Relaxed structures: WSeS

Biaxial strain was applied to WSeS in the (001) plane. Positive strain is tensile. Indices refer to the conventional cell of the ordered crystal (Cm). On the hexagonal axes of the simpler crystal in which S and Se aren't told apart, (001) is of the type {0001}. The atoms and the rest of the lattice relaxed, so that the only stress is the imposed one.

WSeS (Cm), relaxed in PBE+D3(BJ) (VASP):
{"group": "Cm", "cell": {"a": 5.573, "b": 9.647, "c": 6.508, "beta": 105.75}, "sites": [["S", "2a", 0.2425, 0.5, 0.2382], ["S", "4b", 0.0867, 0.1664, 0.75], ["Se", "2a", 0.0789, 0.5, 0.7182], ["Se", "4b", 0.2521, 0.1675, 0.2705], ["W", "2a", 0.499, 0.5, 0.9956], ["W", "4b", 0.4979, 0.1665, 0.9944]]}

WSeS (Cm), -2% biaxial strain in the (001) plane, relaxed in PBE+D3(BJ) (VASP):
{"group": "Cm", "cell": {"a": 5.462, "b": 9.454, "c": 6.563, "beta": 105.23}, "sites": [["S", "2a", 0.2426, 0.5, 0.2395], ["S", "4b", 0.0867, 0.1664, 0.7487], ["Se", "2a", 0.0789, 0.5, 0.7174], ["Se", "4b", 0.2521, 0.1675, 0.2714], ["W", "2a", 0.4991, 0.5, 0.9956], ["W", "4b", 0.4979, 0.1666, 0.9944]]}

WSeS (Cm), -1% biaxial strain in the (001) plane, relaxed in PBE+D3(BJ) (VASP):
{"group": "Cm", "cell": {"a": 5.518, "b": 9.55, "c": 6.536, "beta": 105.5}, "sites": [["S", "2a", 0.2574, 0, 0.7611], ["S", "4b", 0.4134, 0.3336, 0.2506], ["Se", "2a", 0.4212, 0, 0.2822], ["Se", "4b", 0.2479, 0.3325, 0.7291], ["W", "2a", 0.001, 0, 0.0044], ["W", "4b", 0.0021, 0.3334, 0.0056]]}

WSeS (Cm), +1% biaxial strain in the (001) plane, relaxed in PBE+D3(BJ) (VASP):
{"group": "Cm", "cell": {"a": 5.629, "b": 9.743, "c": 6.482, "beta": 106.0}, "sites": [["S", "2a", 0.2576, 0, 0.7624], ["S", "4b", 0.4132, 0.3336, 0.2494], ["Se", "2a", 0.4211, 0, 0.2815], ["Se", "4b", 0.248, 0.3325, 0.73], ["W", "2a", 0.001, 0, 0.0044], ["W", "4b", 0.0021, 0.3335, 0.0056]]}

WSeS (Cm), +2% biaxial strain in the (001) plane, relaxed in PBE+D3(BJ) (VASP):
{"group": "Cm", "cell": {"a": 5.685, "b": 9.84, "c": 6.456, "beta": 106.26}, "sites": [["S", "2a", 0.2424, 0.5, 0.237], ["S", "4b", 0.0869, 0.1664, 0.7512], ["Se", "2a", 0.0788, 0.5, 0.7188], ["Se", "4b", 0.2521, 0.1675, 0.2696], ["W", "2a", 0.499, 0.5, 0.9955], ["W", "4b", 0.4979, 0.1665, 0.9944]]}

WSeS (Cm), +2% biaxial strain in the (001) plane, other dimensions held, relaxed in PBE+D3(BJ) (VASP):
{"group": "Cm", "cell": {"a": 5.685, "b": 9.84, "c": 6.518, "beta": 106.05}, "sites": [["S", "2a", 0.2587, 0, 0.7655], ["S", "4b", 0.412, 0.3335, 0.2464], ["Se", "2a", 0.4203, 0, 0.2787], ["Se", "4b", 0.2489, 0.3326, 0.7329], ["W", "2a", 0.0011, 0, 0.0045], ["W", "4b", 0.002, 0.3335, 0.0056]]}
